Relaxed structures: Pt3SSe3Te2

In Pt3SSe3Te2, every Pt atom was replaced by Ge, Zr, Mo or Hf. Each began in the structure of Pt3SSe3Te2, and the atoms and the lattice relaxed within its symmetry.

Pt3SSe3Te2 (Cm), relaxed in rev-vdW-DF2 (VASP):
{"group": "Cm", "cell": {"a": 12.03, "b": 3.855, "c": 8.453, "beta": 94.51}, "sites": [["Pt", "2a", 0.1658, 0.5, 0.3283], ["Pt", "2a", 0.3283, 0, 0.6757], ["Pt", "2a", 0.497, 0.5, 0.0043], ["S", "2a", 0.0338, 0, 0.2923], ["Se", "2a", 0.1886, 0.5, 0.6363], ["Se", "2a", 0.3535, 0, 0.9853], ["Se", "2a", 0.4668, 0.5, 0.7058], ["Te", "2a", 0.1487, 0.5, 0.0123], ["Te", "2a", 0.3173, 0, 0.3597]]}

Zr3SSe3Te2 (Cm), relaxed in rev-vdW-DF2 (VASP):
{"group": "Cm", "cell": {"a": 14.276, "b": 3.794, "c": 9.231, "beta": 107.02}, "sites": [["S", "2a", 0.0349, 0, 0.294], ["Se", "2a", 0.1881, 0.5, 0.6373], ["Se", "2a", 0.3581, 0, 0.9773], ["Se", "2a", 0.4671, 0.5, 0.7001], ["Te", "2a", 0.1502, 0.5, 0.0165], ["Te", "2a", 0.3192, 0, 0.3577], ["Zr", "2a", 0.1589, 0.5, 0.338], ["Zr", "2a", 0.3293, 0, 0.6757], ["Zr", "2a", 0.4942, 0.5, 0.0034]]}

Mo3SSe3Te2 (Cm), relaxed in rev-vdW-DF2 (VASP):
{"group": "Cm", "cell": {"a": 14.772, "b": 3.327, "c": 8.839, "beta": 114.1}, "sites": [["Mo", "2a", 0.0047, 0, 0.9919], ["Mo", "2a", 0.144, 0.5, 0.2815], ["Mo", "2a", 0.3654, 0, 0.7124], ["S", "2a", 0.4763, 0.5, 0.6971], ["Se", "2a", 0.0232, 0, 0.3039], ["Se", "2a", 0.1423, 0.5, 0.0035], ["Se", "2a", 0.2924, 0, 0.3805], ["Te", "2a", 0.1963, 0.5, 0.6276], ["Te", "2a", 0.3554, 0, 0.0016]]}

Hf3SSe3Te2 (Cm), relaxed in rev-vdW-DF2 (VASP):
{"group": "Cm", "cell": {"a": 14.283, "b": 3.773, "c": 9.233, "beta": 107.7}, "sites": [["Hf", "2a", 0.16, 0.5, 0.3367], ["Hf", "2a", 0.3288, 0, 0.6756], ["Hf", "2a", 0.4943, 0.5, 0.0037], ["S", "2a", 0.0366, 0, 0.2929], ["Se", "2a", 0.1884, 0.5, 0.6346], ["Se", "2a", 0.3589, 0, 0.9762], ["Se", "2a", 0.4655, 0.5, 0.7027], ["Te", "2a", 0.1486, 0.5, 0.0174], ["Te", "2a", 0.3189, 0, 0.3604]]}

Hf3SSe3Te2 (Cm), held on the lattice of Pt3SSe3Te2, relaxed in rev-vdW-DF2 (VASP):
{"group": "Cm", "cell": {"a": 12.03, "b": 3.855, "c": 8.453, "beta": 94.51}, "sites": [["Hf", "2a", 0.0098, 0, 0.9876], ["Hf", "2a", 0.0989, 0.5, 0.4013], ["Hf", "2a", 0.3629, 0, 0.6621], ["S", "2a", 0.4815, 0.5, 0.271], ["Se", "2a", 0.0161, 0, 0.6415], ["Se", "2a", 0.2208, 0.5, 0.6839], ["Se", "2a", 0.3656, 0, 0.9623], ["Te", "2a", 0.172, 0.5, 0.043], ["Te", "2a", 0.2723, 0, 0.3473]]}
